Relaxed structures: Fe5Ga2Si

In Fe5Ga2Si, one Si atom in 4 was replaced by Al or Sb. All runs used one cell of 32 atoms, in which the atoms and the lattice relaxed.

Al substituting for Si in Fe5Ga2Si (I4/mmm), 1 in 4, spin-polarized, relaxed in PBEsol:
{"group": "I4/mmm", "cell": {"a": 5.582, "c": 22.546}, "sites": [["Al", "2a", 0, 0, 0], ["Fe", "4c", 0, 0.5, 0], ["Fe", "4e", 0, 0, 0.2501], ["Fe", "16m", 0.2447, 0.2447, 0.4402], ["Fe", "16m", 0.249, 0.249, 0.1914], ["Ga", "4e", 0, 0, 0.1247], ["Ga", "4e", 0, 0, 0.3727], ["Ga", "8g", 0, 0.5, 0.1241], ["Si", "2b", 0, 0, 0.5], ["Si", "4d", 0, 0.5, 0.25]]}

Al substituting for Si in Fe5Ga2Si (I4/mmm), 1 in 4, spin-polarized, relaxed in r2SCAN (doubtful):
{"group": "I4/mmm", "cell": {"a": 6.023, "c": 21.507}, "sites": [["Al", "2a", 0, 0, 0], ["Fe", "4c", 0, 0.5, 0], ["Fe", "4e", 0, 0, 0.2492], ["Fe", "16m", 0.2435, 0.2435, 0.4384], ["Fe", "16m", 0.2492, 0.2492, 0.1897], ["Ga", "4e", 0, 0, 0.1257], ["Ga", "4e", 0, 0, 0.3695], ["Ga", "8g", 0, 0.5, 0.1225], ["Si", "2b", 0, 0, 0.5], ["Si", "4d", 0, 0.5, 0.25]]}

Sb substituting for Si in Fe5Ga2Si (I4/mmm), 1 in 4, spin-polarized, relaxed in PBEsol:
{"group": "I4/mmm", "cell": {"a": 5.618, "c": 22.695}, "sites": [["Fe", "4c", 0, 0.5, 0], ["Fe", "4e", 0, 0, 0.25], ["Fe", "16m", 0.2406, 0.2406, 0.4383], ["Fe", "16m", 0.2497, 0.2497, 0.192], ["Ga", "4e", 0, 0, 0.1285], ["Ga", "4e", 0, 0, 0.3706], ["Ga", "8g", 0, 0.5, 0.1249], ["Sb", "2a", 0, 0, 0], ["Si", "2b", 0, 0, 0.5], ["Si", "4d", 0, 0.5, 0.25]]}

Sb substituting for Si in Fe5Ga2Si (I4/mmm), 1 in 4, spin-polarized, relaxed in r2SCAN (doubtful):
{"group": "I4/mmm", "cell": {"a": 6.038, "c": 21.776}, "sites": [["Fe", "4c", 0, 0.5, 0], ["Fe", "4e", 0, 0, 0.2494], ["Fe", "16m", 0.2365, 0.2365, 0.4363], ["Fe", "16m", 0.2496, 0.2496, 0.1905], ["Ga", "4e", 0, 0, 0.1299], ["Ga", "4e", 0, 0, 0.3672], ["Ga", "8g", 0, 0.5, 0.1235], ["Sb", "2a", 0, 0, 0], ["Si", "2b", 0, 0, 0.5], ["Si", "4d", 0, 0.5, 0.25]]}
